Cubic As3BN4 from first principles

As3BN4 was built from In3BN4 (P-43m; itself made from GaAl3N4 by substitution) by replacing In by As.

How was it computed?
The geometry is from r2SCAN (our DFT code, 500 eV cutoff) under symmetry constraints. Values from the hybrid HSE06 (our DFT code) and PBEsol (our DFT code) follow a separate relaxation.

Computing times, on virtual CPUs of a shared AMD EPYC server
Method | k-points | One run
r2SCAN (our DFT code) | 8×8×8 | 28 s on 1 CPU
r2SCAN (VASP) | 8×8×8 | not given
PBEsol (our DFT code) | 8×8×8 | 15 s on 1 CPU
LAK (VASP) | 8×8×8 | not given
sX-LDA (VASP) | 5×5×5 | not given
HSE06 (our DFT code) | 8×8×8 | 40 s on 6 CPUs
RPA@r2SCAN (VASP) | n/a | not given
One run is the wall time to compute the 8-atom cell from scratch, at fixed geometry with those k-points, plus any analysis of its bands, orbitals and charges, which differs between methods. The RPA's time for a cell covers about twenty starts of its program, on the primitive cell and several k-meshes, which count as one run.

A machine-learned potential finds that this structure, once disturbed, distorts and gains at least 498 meV per atom. HSE06 tends to make a metal's bands too wide and its moments too large, so a GGA is often nearer to measurement. The density of states is a broadened average over interpolated bands, and can be 20% or more from the value at the Fermi level itself.

Where are the atoms?
The crystal is cubic (P-43m). Its primitive cell in JSON:
{"lattice_angstrom": [[4.5585, 0.0, 0.0], [0.0, 4.5585, 0.0], [0.0, 0.0, 4.5585]], "species": ["B", "N", "N", "N", "N", "As", "As", "As"], "fractional": [[0.0, 0.0, 0.0], [0.8054, 0.8054, 0.1946], [0.8054, 0.1946, 0.8054], [0.1946, 0.8054, 0.8054], [0.1946, 0.1946, 0.1946], [0.5, 0.5, 0.0], [0.5, 0.0, 0.5], [0.0, 0.5, 0.5]]}

What does the calculation predict?
Formation energy (eV/atom): r2SCAN gives 0.861, HSE06 gives 1.029, PBEsol gives 0.668
Volume per atom (Å³): r2SCAN gives 11.84, HSE06 gives 11.61, PBEsol gives 11.67
Density of states at E_F (states/eV per atom): r2SCAN gives 0.52, HSE06 gives 0.46, PBEsol gives 0.54
Highest phonon at Γ (cm⁻¹): r2SCAN gives 760, HSE06 gives 775, PBEsol gives 758

It has no band gap in r2SCAN. It has none in HSE06 either. The machine-learned potential SevenNet-0 disagrees on the volume per atom, giving 10.12 Å³.

What is known of its stability?
At 0 K, r2SCAN finds it unstable, with imaginary vibration at the zone centre (down to 262i cm⁻¹). In r2SCAN it is unstable against its elements. The RPA's numerical error is about 5 meV per atom in a crystal with a clear gap and 15 in one without, or at times three times that, so it doesn't resolve smaller differences. In RPA@r2SCAN (VASP), at the r2SCAN geometry, this crystal's formation energy from the elements is 0.901 eV/atom.